Relaxed structures: TiO2

In TiO2, one Ti atom in 8 was replaced by Sc or Nb. All runs used one cell of 24 atoms, in which the atoms and the lattice relaxed.

Sc substituting for Ti in TiO2 (Pnma), 1 in 8, spin-polarized, relaxed in PBEsol (Quantum ESPRESSO):
24
Lattice="-6.0858 3.7992 -0.0198 6.0858 3.7992 0.0198 -0.0308 -3.7992 -8.8716" pbc="T T T"
O -2.929 0.95 -8.021
O 3.12 0.95 -7.976
Ti -3.06 -0.956 -7.647
Ti 3.026 -0.943 -7.627
O 1.509 -0.977 -6.656
O 1.509 2.877 -6.656
O -1.522 -0.935 -6.643
O -1.522 2.835 -6.643
Ti -0.011 -0.947 -5.665
Ti -0.011 2.847 -5.665
O 0.037 0.95 -5.266
O -0.037 4.749 -5.265
O -0.064 -0.948 -3.727
O -0.064 2.848 -3.727
Ti -0.08 4.749 -3.25
Ti 0.04 0.95 -3.241
O 1.4 4.749 -2.351
O 1.575 0.95 -2.279
O -1.377 0.95 -2.219
O -1.556 4.749 -2.158
Ti -3.065 4.749 -1.191
Sc 3.017 4.749 -1.231
O 2.891 2.791 -0.667
O -3.195 2.908 -0.687
